Crystal record: YPdHgGe2 (I-4m2)

YPdHgGe2 was modelled from YPdZnGe2 (I-4m2) by replacing Zn by Hg.

We optimised the atoms and lattice with plane-wave r2SCAN, keeping the symmetry. For comparison we relaxed it with the hybrid HSE06, PBEsol and the machine-learned potential MACE-MPA-0.

Computing times, on virtual CPUs of a shared AMD EPYC server
Method | k-points | One run
r2SCAN | 10×10×10 | 79 s on 1 CPU
PBEsol | 10×10×10 | 49 s on 1 CPU
r2SCAN+SOC | 10×10×10 | 98 s on 2 CPUs
HSE06 | 8×8×8 | 64 s on 6 CPUs
MACE-MPA-0 | n/a | under 1 s on 1 CPU
One run is the wall time to compute the 5-atom cell from scratch, at fixed geometry with those k-points, plus any analysis of its bands, orbitals and charges, which differs between methods.

A machine-learned potential finds that this structure, once disturbed, distorts and gains at least 12 meV per atom. HSE06 tends to make a metal's bands too wide and its moments too large, so a GGA is often nearer to measurement. The density of states is a broadened average over interpolated bands, and can be 20% or more from the value at the Fermi level itself.

The crystal is tetragonal (I-4m2). Its primitive cell in extended XYZ format, in Å:
5
Lattice="0 -4.2257 0 -4.2257 0 0 2.1128 -2.1128 -5.5241" pbc="T T T"
Hg -2.113 -4.226 -2.762
Ge -2.113 -2.113 -1.2
Ge 0 -4.226 -4.324
Y 0 0 0
Pd 0 -2.113 -2.762

At 0 K, r2SCAN finds no imaginary vibration at the zone centre, though MACE-MPA-0 finds almost no stiffness against one strain.

Property | Method and value
Formation energy (eV/atom) | r2SCAN gives −0.483, HSE06 gives −0.569, PBEsol gives −0.525, MACE-MPA-0 gives −0.425
Volume per atom (Å³) | r2SCAN gives 19.73, HSE06 gives 19.65, PBEsol gives 19.26, MACE-MPA-0 gives 20.29
Bulk modulus (GPa) | HSE06 gives 99, PBEsol gives 102
Density of states at E_F (states/eV per atom) | r2SCAN gives 0.23, HSE06 gives 0.19, PBEsol gives 0.24
Shear modulus (GPa) | HSE06 gives 38, PBEsol gives 33
Debye temperature from elasticity (K) | HSE06 gives 252, PBEsol gives 233
Highest phonon at Γ (cm⁻¹) | r2SCAN gives 278, HSE06 gives 289, PBEsol gives 282, MACE-MPA-0 gives 242

It has no band gap in r2SCAN. It has none in HSE06 either.